Relaxed structures from a DFT study of interstitial H in SiO2 (P3221)

They can include metastable forms and reference structures, such as a clean host or a free molecule. Learned potentials proposed many of the starting structures, and made any amorphous part.

A periodic cell (HO48Si24, charge +1), relaxed in r2SCAN:
73
Lattice="-4.9196 -8.521 0 -9.8392 0 0 0 0 -10.8317" pbc="T T T"
Si -3.619 -6.189 -10.795
Si -10.984 -1.998 -10.817
O -11.996 -5.971 -10.165
O -7.132 -6.03 -10.236
O -9.531 -1.764 -10.156
O -4.583 -1.78 -10.237
O -9.551 -6.796 -9.678
O -2.132 -2.59 -9.674
O -7.039 -2.518 -9.698
O -4.629 -6.559 -9.555
Si -6.146 -6.527 -9.092
Si -3.595 -2.292 -9.076
Si -11.004 -6.54 -9.023
Si -8.494 -2.293 -9.04
O -11.56 -7.919 -8.407
O -8.972 -3.718 -8.423
O -4.183 -3.662 -8.416
O -6.615 -7.831 -8.32
O -6.243 -5.242 -7.894
O -3.507 -1.192 -7.898
O -10.888 -5.448 -7.835
O -8.417 -1.229 -7.828
H -7.172 -5.009 -7.583
Si -9.915 -4.314 -7.241
Si -5.062 -4.172 -7.191
Si -2.608 -0.061 -7.196
Si -7.528 -0.032 -7.215
O -13.432 -7.445 -6.58
O -8.5 -7.501 -6.514
O -10.802 -3.181 -6.539
O -6.015 -3.081 -6.531
O -8.847 -4.966 -6.197
O -4.226 -4.981 -6.118
O -1.62 -0.683 -6.095
O -6.552 -0.573 -6.043
Si -13.479 -6.324 -5.423
Si -8.522 -6.34 -5.389
Si -10.919 -2.035 -5.402
Si -6.033 -1.933 -5.362
O -7.057 -6.131 -4.76
O -12.016 -6.012 -4.834
O -9.475 -1.739 -4.758
O -4.54 -1.74 -4.791
O -2.103 -2.535 -4.256
O -4.596 -6.797 -4.218
O -9.58 -6.705 -4.241
O -7.012 -2.421 -4.181
Si -6.055 -6.58 -3.568
Si -11.052 -6.47 -3.617
Si -3.563 -2.291 -3.615
Si -8.495 -2.23 -3.568
O -4.144 -3.679 -3.032
O -9.012 -3.642 -2.98
O -6.556 -7.962 -2.911
O -11.601 -7.822 -2.936
O -10.994 -5.314 -2.494
O -6.008 -5.432 -2.433
O -3.502 -1.213 -2.413
O -8.486 -1.127 -2.388
Si -12.486 -8.484 -1.754
Si -5.076 -4.254 -1.842
Si -10.007 -4.22 -1.844
Si -2.613 -0.035 -1.768
O -8.507 -7.395 -1.209
O -6.004 -3.087 -1.224
O -10.899 -3.033 -1.216
O -13.445 -7.389 -1.043
O -9.133 -4.893 -0.66
O -4.133 -4.832 -0.655
O -6.579 -0.583 -0.63
O -1.725 -0.589 -0.528
Si -8.607 -6.281 -0.051
Si -6.054 -1.987 -0.041

A periodic cell (HO48Si24, charge -1), relaxed in r2SCAN:
73
Lattice="-4.9196 -8.521 0 -9.8392 0 0 0 0 -10.8317" pbc="T T T"
Si -1.187 -2.024 -10.817
Si -13.307 -6.638 -10.705
H -12.916 -8.006 -10.171
O -7.07 -5.978 -10.237
O -9.558 -1.794 -10.208
O -4.59 -1.702 -10.196
O -11.886 -5.939 -10.141
O -7.058 -2.404 -9.733
O -9.456 -6.788 -9.642
O -2.165 -2.485 -9.616
O -4.646 -6.625 -9.521
Si -8.499 -2.19 -9.058
Si -10.915 -6.503 -8.998
Si -6.12 -6.454 -9.014
Si -3.641 -2.246 -9.01
O -6.687 -7.847 -8.396
O -8.976 -3.573 -8.367
O -4.207 -3.619 -8.386
O -11.341 -7.874 -8.247
O -8.428 -1.075 -7.893
O -10.81 -5.379 -7.832
O -6.16 -5.342 -7.824
O -3.583 -1.138 -7.828
Si -12.406 -8.482 -7.207
Si -7.581 -8.483 -7.221
Si -9.921 -4.2 -7.219
Si -5.151 -4.235 -7.23
O -13.356 -7.319 -6.621
O -8.5 -7.336 -6.556
O -10.912 -3.077 -6.612
O -6.049 -3.057 -6.601
O -4.218 -4.857 -6.06
O -1.718 -0.588 -6.059
O -8.991 -4.791 -6.03
O -6.667 -0.618 -5.969
Si -8.528 -6.204 -5.402
Si -3.64 -6.23 -5.441
Si -6.145 -2.02 -5.372
Si -1.205 -1.982 -5.431
O -12.033 -5.947 -4.784
O -9.597 -1.751 -4.767
O -7.074 -6.02 -4.739
O -4.705 -1.854 -4.672
O -4.634 -6.812 -4.311
O -9.56 -6.684 -4.264
O -7.172 -2.61 -4.276
O -2.216 -2.523 -4.294
Si -6.057 -6.561 -3.598
Si -11.041 -6.535 -3.646
Si -8.615 -2.327 -3.62
Si -3.643 -2.346 -3.555
O -11.523 -7.997 -3.171
O -6.606 -7.959 -2.995
O -9.195 -3.695 -2.996
O -4.043 -3.744 -2.873
O -8.488 -1.224 -2.459
O -10.991 -5.495 -2.408
O -5.947 -5.476 -2.422
O -3.548 -1.19 -2.426
Si -7.508 -0.045 -1.938
Si -10.086 -4.314 -1.791
Si -2.619 -0.027 -1.81
Si -4.927 -4.447 -1.678
O -13.309 -7.334 -1.424
O -8.458 -7.374 -1.194
O -11 -3.148 -1.151
O -5.873 -3.271 -1.069
O -6.464 -0.712 -0.893
O -4.041 -5.137 -0.568
O -9.105 -4.892 -0.646
O -1.696 -0.636 -0.632
Si -6.011 -2.019 -0.073
Si -8.527 -6.261 -0.018

A periodic cell (HO48Si24, atomic moments summing to 0.5 μB), relaxed in r2SCAN:
73
Lattice="-4.9196 -8.521 0 -9.8392 0 0 0 0 -10.8317" pbc="T T T"
Si -13.43 -6.277 -10.828
Si -1.177 -2.024 -10.822
O -11.982 -6.067 -10.155
O -7.091 -5.986 -10.216
O -9.547 -1.818 -10.195
O -4.588 -1.757 -10.206
H -13.024 -8.504 -9.903
O -9.516 -6.782 -9.664
O -4.646 -6.707 -9.679
O -7.054 -2.477 -9.701
O -2.154 -2.52 -9.635
Si -10.96 -6.537 -8.994
Si -6.107 -6.491 -9.039
Si -8.506 -2.26 -9.037
Si -3.62 -2.262 -9.014
O -6.623 -7.885 -8.412
O -8.997 -3.651 -8.382
O -4.171 -3.636 -8.378
O -11.428 -7.914 -8.292
O -10.89 -5.387 -7.862
O -6.056 -5.387 -7.86
O -3.556 -1.137 -7.854
O -8.439 -1.161 -7.848
Si -7.539 -8.503 -7.23
Si -9.955 -4.242 -7.223
Si -5.114 -4.247 -7.216
Si -7.525 -0.004 -7.19
O -13.404 -7.361 -6.62
O -8.466 -7.354 -6.581
O -10.897 -3.086 -6.608
O -6.038 -3.088 -6.581
O -1.671 -0.593 -6.071
O -9.04 -4.852 -6.036
O -4.19 -4.875 -6.048
O -6.653 -0.612 -5.974
Si -3.633 -6.259 -5.437
Si -8.528 -6.244 -5.406
Si -10.979 -1.976 -5.434
Si -6.096 -2.004 -5.382
O -12.003 -6.013 -4.819
O -7.071 -6.028 -4.752
O -4.625 -1.772 -4.768
O -9.52 -1.746 -4.785
O -4.61 -6.795 -4.266
O -9.544 -6.743 -4.252
O -2.145 -2.485 -4.274
O -7.08 -2.54 -4.215
Si -6.06 -6.55 -3.603
Si -11.019 -6.524 -3.643
Si -8.55 -2.278 -3.605
Si -3.604 -2.274 -3.618
O -11.549 -7.92 -3.036
O -6.589 -7.935 -2.967
O -9.118 -3.652 -2.984
O -4.108 -3.67 -2.993
O -10.981 -5.423 -2.458
O -5.963 -5.442 -2.431
O -8.479 -1.167 -2.43
O -3.545 -1.167 -2.44
Si -10.048 -4.274 -1.817
Si -5.025 -4.286 -1.811
Si -7.524 -0.011 -1.839
Si -2.613 -0.018 -1.8
O -13.365 -7.373 -1.19
O -8.464 -7.377 -1.181
O -10.981 -3.129 -1.17
O -5.966 -3.144 -1.173
O -9.113 -4.892 -0.654
O -4.07 -4.882 -0.653
O -6.528 -0.625 -0.722
O -1.695 -0.63 -0.617
Si -8.548 -6.26 -0.016
Si -6.038 -2.001 -0.034

A periodic cell (HO48Si24, charge +1), relaxed in r2SCAN:
73
Lattice="-4.9196 -8.521 0 -9.8392 0 0 0 0 -10.8317" pbc="T T T"
Si -8.562 -6.283 -10.792
Si -6.015 -1.966 -10.788
O -9.461 -1.7 -10.319
O -11.955 -6.225 -10.191
O -7.071 -6.016 -10.237
O -4.582 -1.655 -10.128
O -4.616 -6.881 -9.774
O -7.044 -2.479 -9.651
O -2.086 -2.274 -9.653
O -9.484 -6.824 -9.575
Si -6.042 -6.542 -9.109
Si -8.54 -2.237 -9.099
Si -10.967 -6.611 -8.974
Si -3.548 -2.145 -8.991
O -9.132 -3.614 -8.498
O -6.602 -7.884 -8.419
O -4.001 -3.588 -8.423
O -11.447 -7.966 -8.23
O -5.881 -5.402 -7.973
O -10.955 -5.416 -7.877
O -8.526 -1.141 -7.905
O -3.544 -1.078 -7.763
Si -4.964 -4.258 -7.326
Si -10.044 -4.216 -7.31
Si -7.475 -8.45 -7.193
Si -7.606 -0.037 -7.184
O -10.982 -3.074 -6.661
O -5.957 -3.127 -6.706
O -13.44 -7.385 -6.576
O -8.299 -7.254 -6.485
O -9.074 -4.758 -6.121
O -4.099 -4.843 -6.096
O -1.589 -0.556 -6.061
O -6.825 -0.747 -5.929
Si -6.096 -2.095 -5.502
Si -1.183 -1.992 -5.467
Si -3.649 -6.243 -5.434
Si -8.536 -6.093 -5.407
O -12.043 -6.053 -4.757
O -9.559 -1.852 -4.775
O -7.138 -5.596 -4.661
O -4.762 -1.826 -4.686
H -7.145 -3.987 -4.521
O -7.179 -2.943 -4.431
O -4.735 -6.684 -4.32
O -9.532 -6.612 -4.26
O -2.221 -2.472 -4.33
Si -11.003 -6.495 -3.606
Si -6.132 -6.391 -3.592
Si -8.605 -2.388 -3.618
Si -3.639 -2.279 -3.599
O -6.794 -7.769 -3.105
O -11.396 -7.932 -2.997
O -4.087 -3.681 -2.951
O -9.099 -3.726 -2.91
O -8.233 -1.245 -2.584
O -3.564 -1.141 -2.462
O -11.023 -5.404 -2.412
O -5.972 -5.384 -2.35
Si -7.583 -8.466 -1.864
Si -7.43 -0.034 -1.858
Si -10.082 -4.291 -1.731
Si -4.977 -4.269 -1.732
O -13.354 -7.431 -1.281
O -8.532 -7.38 -1.15
O -10.976 -3.079 -1.162
O -5.881 -3.098 -1.103
O -1.601 -0.53 -0.791
O -9.17 -4.909 -0.558
O -4.023 -4.925 -0.616
O -6.561 -0.612 -0.636
Si -13.402 -6.369 -0.052
Si -1.122 -1.888 -0.058

A periodic cell (HO48Si24, atomic moments summing to 0.5 μB), relaxed in r2SCAN:
73
Lattice="-4.9196 -8.521 0 -9.8392 0 0 0 0 -10.8317" pbc="T T T"
O -7.072 -6.002 -10.268
O -11.958 -6.128 -10.199
O -9.537 -1.814 -10.203
O -4.622 -1.607 -10.121
O -4.616 -6.723 -9.677
O -7.046 -2.542 -9.718
O -2.183 -2.483 -9.665
O -9.49 -6.761 -9.62
Si -6.093 -6.492 -9.074
Si -8.503 -2.302 -9.06
Si -10.964 -6.552 -9
Si -3.626 -2.209 -8.998
O -6.631 -7.876 -8.445
O -9.01 -3.685 -8.401
O -4.204 -3.592 -8.405
O -11.451 -7.927 -8.318
O -10.946 -5.385 -7.881
O -6.056 -5.382 -7.899
O -8.425 -1.169 -7.91
O -3.515 -1.14 -7.793
Si -7.508 -8.472 -7.225
Si -9.995 -4.247 -7.246
Si -5.115 -4.248 -7.243
Si -7.53 -0.028 -7.207
O -10.913 -3.052 -6.668
O -13.42 -7.405 -6.614
O -8.436 -7.328 -6.573
O -6.055 -3.135 -6.552
O -4.159 -4.892 -6.11
O -1.603 -0.534 -6.084
O -9.111 -4.857 -6.037
O -6.658 -0.651 -5.997
Si -3.647 -6.274 -5.458
Si -10.955 -1.95 -5.485
Si -8.558 -6.229 -5.394
Si -6.105 -2.03 -5.371
O -9.487 -1.761 -4.854
O -12.023 -6.046 -4.822
O -4.633 -1.786 -4.764
O -7.12 -5.952 -4.718
O -9.571 -6.775 -4.256
O -4.653 -6.752 -4.287
O -2.124 -2.448 -4.327
O -7.077 -2.548 -4.18
Si -11.046 -6.556 -3.64
Si -6.083 -6.48 -3.595
Si -8.575 -2.293 -3.629
Si -3.571 -2.272 -3.648
O -11.578 -7.947 -3.017
O -6.612 -7.86 -2.953
O -9.209 -3.667 -3.05
O -4.018 -3.695 -3.028
O -11.021 -5.451 -2.46
O -8.556 -1.153 -2.478
O -3.508 -1.175 -2.463
O -5.944 -5.366 -2.426
Si -10.083 -4.299 -1.835
Si -4.938 -4.257 -1.824
Si -7.588 -0.029 -1.839
Si -2.608 -0.012 -1.806
H -7.856 -3.148 -1.304
O -13.423 -7.4 -1.181
O -8.507 -7.432 -1.151
O -10.987 -3.147 -1.162
O -5.756 -3.039 -1.169
O -9.144 -4.941 -0.684
O -4.015 -4.881 -0.659
O -6.641 -0.632 -0.675
O -1.658 -0.623 -0.649
Si -13.424 -6.288 -0.009
Si -8.553 -6.284 -0.016
Si -6.025 -1.959 -0.002
Si -1.168 -2.017 -0.003

A periodic cell (HO48Si24, charge -1), relaxed in r2SCAN:
73
Lattice="-4.9196 -8.521 0 -9.8392 0 0 0 0 -10.8317" pbc="T T T"
Si -8.526 -6.232 -10.768
Si -6.042 -1.991 -10.83
O -12.185 -6.02 -10.237
O -9.523 -1.754 -10.204
O -4.569 -1.842 -10.192
O -7.128 -6.011 -10.003
O -9.657 -6.7 -9.726
O -2.11 -2.592 -9.668
O -7.054 -2.465 -9.659
O -4.528 -6.634 -9.396
Si -11.154 -6.465 -9.127
Si -3.577 -2.37 -9.032
Si -8.524 -2.252 -9.034
Si -6.046 -6.532 -8.911
O -6.55 -7.976 -8.371
O -11.561 -7.866 -8.404
O -4.133 -3.728 -8.375
O -9.066 -3.642 -8.426
O -10.995 -5.363 -7.92
O -3.487 -1.249 -7.863
O -8.468 -1.158 -7.843
O -6.064 -5.446 -7.692
Si -9.99 -4.294 -7.27
Si -12.448 -8.511 -7.235
Si -5.046 -4.309 -7.173
Si -2.575 -0.083 -7.23
O -8.444 -7.455 -6.622
O -5.936 -3.11 -6.565
O -13.382 -7.414 -6.511
O -10.857 -3.147 -6.531
O -9.003 -4.943 -6.165
O -6.546 -0.608 -6.104
O -4.071 -4.889 -6.015
O -1.644 -0.657 -6.04
Si -8.447 -6.297 -5.498
Si -13.393 -6.275 -5.368
Si -10.932 -2.018 -5.381
Si -6.005 -1.965 -5.433
O -6.977 -6.075 -4.875
O -11.914 -6.072 -4.756
O -4.537 -1.703 -4.818
O -9.479 -1.742 -4.74
O -9.411 -6.754 -4.297
O -7.003 -2.467 -4.266
O -4.547 -6.743 -4.187
O -2.104 -2.492 -4.212
Si -10.863 -6.578 -3.63
Si -6.034 -6.489 -3.62
Si -8.446 -2.229 -3.589
Si -3.58 -2.208 -3.614
O -11.263 -8.035 -3.06
O -8.972 -3.618 -2.966
O -4.153 -3.568 -2.989
O -6.563 -7.859 -2.95
O -6.05 -5.283 -2.554
O -10.771 -5.457 -2.473
O -3.531 -1.069 -2.472
O -8.333 -1.111 -2.434
Si -12.259 -8.483 -1.851
Si -7.492 -8.485 -1.785
Si -9.901 -4.276 -1.815
Si -5.088 -4.205 -1.823
O -13.007 -7.186 -1.379
O -10.872 -3.147 -1.192
O -6.057 -3.061 -1.206
O -8.395 -7.341 -1.111
H -5.216 -6.883 -0.668
O -8.954 -4.836 -0.634
O -4.162 -4.767 -0.649
O -1.701 -0.683 -0.636
O -6.492 -0.577 -0.613
Si -3.905 -6.337 -0.126
Si -10.977 -2.05 -0.012

A periodic cell (HO48Si24, charge -1), relaxed in r2SCAN:
73
Lattice="-4.9196 -8.521 0 -9.8392 0 0 0 0 -10.8317" pbc="T T T"
Si -13.373 -6.17 -10.759
Si -8.385 -6.184 -10.771
Si -10.987 -2.012 -10.822
H -10.73 -7.484 -10.538
O -6.84 -5.976 -10.317
O -4.681 -1.846 -10.269
O -9.54 -1.769 -10.163
O -12.008 -5.71 -10.083
O -2.193 -2.472 -9.684
O -4.505 -6.754 -9.589
O -7.108 -2.578 -9.607
O -9.171 -6.41 -9.392
Si -10.852 -6.658 -9.281
Si -3.668 -2.256 -9.077
Si -5.994 -6.5 -9.039
Si -8.567 -2.281 -8.97
O -11.463 -7.961 -8.426
O -6.597 -7.867 -8.421
O -4.163 -3.608 -8.358
O -9.149 -3.627 -8.334
O -3.619 -1.076 -7.977
O -10.92 -5.592 -7.884
O -6.009 -5.389 -7.856
O -8.464 -1.137 -7.838
Si -12.411 -8.49 -7.267
Si -10.083 -4.407 -7.257
Si -2.632 -0.003 -7.292
Si -5.084 -4.246 -7.196
O -13.36 -7.353 -6.612
O -11.056 -3.289 -6.561
O -8.462 -7.433 -6.549
O -6.02 -3.108 -6.536
O -1.704 -0.73 -6.185
O -9.091 -4.915 -6.059
O -6.599 -0.582 -6.052
O -4.156 -4.873 -6.027
Si -1.212 -2.096 -5.482
Si -13.444 -6.269 -5.428
Si -8.549 -6.285 -5.428
Si -6.093 -1.958 -5.4
O -9.578 -1.833 -4.877
O -7.078 -6.039 -4.804
O -12.009 -6.028 -4.731
O -4.635 -1.73 -4.749
O -4.622 -6.814 -4.286
O -9.53 -6.789 -4.239
O -2.188 -2.479 -4.243
O -7.102 -2.419 -4.224
Si -6.079 -6.557 -3.647
Si -10.982 -6.532 -3.587
Si -8.594 -2.195 -3.65
Si -3.639 -2.239 -3.584
O -6.641 -7.913 -2.985
O -9.062 -3.57 -2.959
O -11.502 -7.909 -2.932
O -4.179 -3.615 -2.943
O -8.62 -0.984 -2.572
O -5.994 -5.442 -2.492
O -10.879 -5.397 -2.445
O -3.565 -1.131 -2.408
Si -12.51 -8.504 -1.811
Si -7.534 -8.51 -1.773
Si -9.944 -4.257 -1.794
Si -5.108 -4.295 -1.801
O -6.127 -3.235 -1.157
O -8.421 -7.378 -1.053
O -13.304 -7.307 -1.094
O -10.907 -3.147 -1.134
O -8.942 -4.859 -0.69
O -6.784 -0.821 -0.717
O -1.627 -0.632 -0.671
O -4.18 -4.864 -0.626
Si -6.172 -2.107 -0.005

A periodic cell (HO108Si54, charge +1), relaxed in r2SCAN:
163
Lattice="7.3794 -4.2605 -10.8317 0 8.521 -10.8317 7.3794 4.2605 10.8317" pbc="T T T"
O 8.813 5.413 -17.518
O 5.709 3.726 -16.901
Si 6.232 2.36 -16.224
O 7.63 2.829 -15.485
H 7.612 4.641 -15.339
O 7.59 5.645 -15.257
Si 8.657 2.078 -14.427
Si 6.144 6.186 -14.449
Si 11.152 6.226 -14.403
O 8.04 0.691 -13.907
O 5.701 4.811 -13.781
O 10.662 4.837 -13.752
O 6.504 7.315 -13.4
O 11.23 7.367 -13.272
O 8.793 3.104 -13.194
Si 7.214 0.012 -12.681
Si 4.766 4.208 -12.581
Si 9.739 4.247 -12.56
O 6.29 1.126 -11.977
O 3.871 5.408 -12.001
O 8.787 5.412 -11.986
O 8.233 -0.591 -11.578
O 3.266 7.897 -11.472
O 8.206 7.906 -11.476
O 13.104 7.908 -11.475
O 5.729 3.616 -11.432
O 10.649 3.639 -11.386
Si 6.251 2.222 -10.791
Si 3.802 6.523 -10.829
Si 8.726 6.531 -10.816
O 5.272 6.757 -10.212
O 10.194 6.768 -10.201
O 7.715 2.415 -10.148
O 7.718 -2.421 -9.702
O 2.811 6.003 -9.667
O 7.726 6.031 -9.652
O 12.653 6.021 -9.66
O 5.25 1.734 -9.625
O 10.186 1.714 -9.62
Si 6.248 -2.231 -9.071
Si 1.341 6.237 -9.054
Si 3.78 2 -9.018
Si 8.729 1.961 -8.972
Si 6.256 6.26 -9.026
Si 11.186 6.254 -9.034
O 3.294 9.134 -8.47
O 5.722 4.878 -8.389
O 10.647 4.879 -8.398
O 8.187 9.129 -8.404
O 13.109 9.159 -8.431
O 8.235 0.59 -8.262
O 6.282 -1.132 -7.883
O 3.843 3.123 -7.856
O 1.413 7.368 -7.895
O 6.301 7.382 -7.865
O 11.252 7.371 -7.867
O 8.782 3.119 -7.847
Si 2.38 8.506 -7.311
Si 12.157 8.556 -7.272
Si 7.191 -0.005 -7.185
Si 4.783 4.268 -7.222
Si 9.717 4.274 -7.222
Si 7.242 8.532 -7.236
O 6.27 1.148 -6.559
O 11.207 1.145 -6.595
O 3.849 5.421 -6.586
O 8.786 5.422 -6.582
O 6.305 9.687 -6.612
O 11.204 9.695 -6.645
O 13.834 5.487 -6.506
O 3.232 -0.606 -6.061
O 10.675 3.669 -6.068
O 3.281 7.939 -6.1
O 8.168 7.923 -6.061
O 0.848 3.651 -6.04
O 5.713 3.658 -6.049
O 8.002 -0.703 -5.937
Si 8.707 -2.056 -5.499
Si 3.73 -2.005 -5.455
Si 1.342 2.253 -5.406
Si 6.244 2.283 -5.401
Si 11.189 2.279 -5.437
Si 3.766 6.546 -5.435
Si 8.689 6.539 -5.419
O 5.206 -1.804 -4.788
O 2.814 2.467 -4.785
O 7.727 2.495 -4.806
O 12.662 2.486 -4.819
O 10.139 6.791 -4.756
O 10.033 -1.825 -4.666
O 5.195 6.786 -4.743
O 10.198 1.803 -4.253
O 7.671 6.027 -4.273
O 2.682 6.082 -4.325
O 12.606 6.082 -4.257
O 5.18 10.26 -4.302
O 10.133 10.255 -4.284
O 5.276 1.783 -4.207
Si 3.798 1.993 -3.596
Si 8.732 2.03 -3.629
Si 13.631 1.987 -3.624
Si 6.222 6.26 -3.609
Si 11.138 6.265 -3.604
Si 8.683 10.504 -3.614
O 3.29 0.597 -2.965
O 8.252 0.629 -2.986
O 13.093 0.607 -2.986
O 5.687 4.868 -2.999
O 10.628 4.87 -2.986
O 8.17 9.119 -2.973
O 8.745 3.141 -2.459
O 13.664 3.11 -2.46
O 8.785 11.623 -2.453
O 3.821 3.118 -2.434
O 11.204 7.345 -2.4
O 6.306 7.354 -2.424
Si 2.334 -0.009 -1.811
Si 7.32 -0.001 -1.839
Si 12.167 0.003 -1.808
Si 4.784 4.254 -1.809
Si 9.688 4.275 -1.808
Si 7.238 8.512 -1.799
O 1.401 1.14 -1.176
O 6.318 1.095 -1.217
O 11.224 1.146 -1.175
O 8.762 5.424 -1.157
O 6.295 9.667 -1.181
O 3.881 5.407 -1.132
O 5.76 3.618 -0.691
O 10.62 3.648 -0.65
O 8.18 7.924 -0.626
Si 6.276 2.233 -0.055
Si 1.348 2.298 -0.05
Si 11.162 2.272 -0.017
Si 8.716 6.542 0.012
Si 6.255 10.782 -0.012
Si 3.808 6.502 0.055
O 2.806 2.536 0.6
O 7.74 2.456 0.581
O 12.633 2.528 0.595
O 10.191 6.772 0.624
O 7.727 11.004 0.61
O 5.264 6.771 0.684
O 5.271 1.76 1.117
O 10.193 1.766 1.175
O 7.736 6.065 1.208
Si 3.815 2.016 1.75
Si 8.716 1.988 1.784
Si 6.274 6.294 1.851
O 10.611 4.884 2.443
O 8.199 9.129 2.441
O 5.756 4.902 2.477
O 3.878 3.112 2.942
O 8.747 3.114 2.948
O 6.313 7.422 3.017
Si 4.789 4.273 3.604
Si 9.671 4.264 3.597
Si 7.292 8.543 3.642
O 8.738 5.401 4.253
O 5.691 3.655 4.792
Si 6.219 2.262 5.403
O 7.664 2.492 6.074
O 7.73 6.027 6.605

A periodic cell (HO108Si54, charge -1), relaxed in r2SCAN:
163
Lattice="7.3794 -4.2605 -10.8317 0 8.521 -10.8317 7.3794 4.2605 10.8317" pbc="T T T"
O 8.77 5.416 -17.427
O 5.733 3.626 -16.883
Si 6.244 2.23 -16.248
O 7.686 2.402 -15.553
O 7.679 5.989 -15.1
Si 8.7 1.901 -14.389
Si 6.23 6.218 -14.44
Si 11.131 6.241 -14.444
O 5.728 4.82 -13.815
O 10.614 4.854 -13.802
O 8.246 0.518 -13.716
O 8.764 3.063 -13.261
O 6.315 7.332 -13.272
O 11.202 7.357 -13.278
Si 4.818 4.178 -12.643
Si 9.693 4.217 -12.632
Si 7.377 -0.186 -12.516
O 3.901 5.302 -11.955
O 8.763 5.37 -11.99
O 6.426 0.995 -11.911
O 3.375 7.852 -11.694
O 5.783 3.526 -11.533
O 10.635 3.605 -11.468
O 8.188 7.881 -11.485
O 13.063 7.874 -11.48
O 8.266 -0.866 -11.404
Si 3.813 6.529 -10.905
Si 6.307 2.171 -10.832
Si 8.7 6.498 -10.834
O 7.738 2.497 -10.162
O 10.156 6.734 -10.186
O 5.256 6.785 -10.221
O 5.265 1.74 -9.666
O 7.695 6.01 -9.667
O 12.606 5.985 -9.67
O 2.784 6.098 -9.737
O 10.188 1.746 -9.621
O 7.655 -2.333 -9.537
Si 1.338 6.309 -9.063
Si 6.192 -2.205 -8.991
Si 3.802 1.975 -9.038
Si 8.715 1.96 -8.995
Si 11.154 6.232 -9.017
Si 6.228 6.262 -9.045
O 8.149 0.594 -8.365
O 5.682 4.881 -8.419
O 10.621 4.853 -8.375
O 8.161 9.125 -8.385
O 13.053 9.162 -8.382
O 3.394 9.156 -8.274
O 3.851 3.099 -7.875
O 1.413 7.409 -7.886
O 6.296 7.36 -7.862
O 6.159 -1.102 -7.794
O 8.777 3.074 -7.82
O 11.234 7.342 -7.847
Si 7.186 -0.003 -7.215
Si 9.695 4.242 -7.199
Si 4.766 4.264 -7.238
Si 2.35 8.539 -7.219
Si 7.217 8.516 -7.222
Si 12.165 8.502 -7.216
O 6.292 1.185 -6.59
O 11.247 1.17 -6.571
O 3.821 5.403 -6.597
O 8.746 5.39 -6.577
O 13.702 5.41 -6.615
O 11.209 9.626 -6.569
O 6.28 9.663 -6.591
O 3.238 -0.653 -6.064
O 0.808 3.645 -6.087
O 5.722 3.683 -6.07
O 8.119 -0.622 -6.044
O 10.638 3.659 -6.022
O 3.201 7.882 -6.004
O 8.142 7.891 -6.048
Si 3.758 -2.033 -5.412
Si 8.675 -2.002 -5.426
Si 1.326 2.259 -5.445
Si 6.247 2.299 -5.428
Si 11.171 2.272 -5.391
Si 3.747 6.495 -5.402
Si 8.667 6.507 -5.409
O 10.127 -1.759 -4.766
O 2.789 2.519 -4.816
O 7.713 2.511 -4.792
O 5.217 6.728 -4.774
O 10.127 6.742 -4.77
O 5.207 -1.794 -4.75
O 12.624 2.504 -4.745
O 5.257 1.798 -4.262
O 12.588 5.974 -4.289
O 10.132 10.206 -4.271
O 5.21 10.264 -4.261
O 10.159 1.752 -4.24
O 2.777 5.96 -4.229
O 7.671 5.993 -4.244
Si 3.773 1.968 -3.653
Si 8.69 1.981 -3.619
Si 13.643 1.969 -3.601
Si 6.206 6.214 -3.602
Si 11.142 6.21 -3.629
Si 8.677 10.457 -3.628
O 3.277 0.518 -3.162
O 8.159 0.592 -2.993
O 13.088 0.574 -2.996
O 5.674 4.83 -2.973
O 10.611 4.827 -2.993
O 8.131 9.075 -2.998
O 11.236 7.312 -2.452
O 8.764 11.568 -2.472
O 3.837 3.037 -2.441
O 8.733 3.087 -2.441
O 13.727 3.053 -2.424
O 6.274 7.323 -2.425
Si 2.345 -0.021 -1.939
Si 7.239 -0.027 -1.812
Si 12.149 -0.016 -1.821
Si 4.744 4.201 -1.799
Si 9.676 4.234 -1.815
Si 7.212 8.482 -1.809
O 1.455 1.211 -1.449
O 6.311 1.12 -1.167
O 11.218 1.138 -1.185
O 3.824 5.36 -1.158
O 8.759 5.403 -1.19
O 6.278 9.632 -1.177
O 5.712 3.615 -0.643
O 10.594 3.623 -0.639
O 8.171 7.89 -0.647
Si 6.252 2.24 0.002
Si 11.143 2.244 -0.006
Si 3.779 6.479 0.007
Si 8.714 6.51 -0.013
Si 6.216 10.755 -0.012
Si 1.453 1.886 0.113
H 1.814 0.511 0.642
O 7.729 2.487 0.605
O 12.576 2.516 0.649
O 5.255 6.722 0.615
O 10.181 6.733 0.619
O 7.669 10.993 0.622
O 2.887 2.571 0.662
O 5.317 1.746 1.217
O 10.153 1.715 1.159
O 7.722 6.003 1.156
Si 3.834 2.011 1.825
Si 8.697 1.977 1.793
Si 6.261 6.256 1.791
O 10.65 4.854 2.434
O 8.23 9.173 2.43
O 5.753 4.891 2.474
O 6.337 7.408 2.919
O 3.894 3.125 3.006
O 8.764 3.104 2.95
Si 9.706 4.243 3.595
Si 4.807 4.279 3.633
Si 7.277 8.542 3.572
O 8.781 5.405 4.216
O 5.733 3.665 4.809
Si 6.218 2.253 5.414
O 7.685 2.454 6.042
O 7.694 5.992 6.525
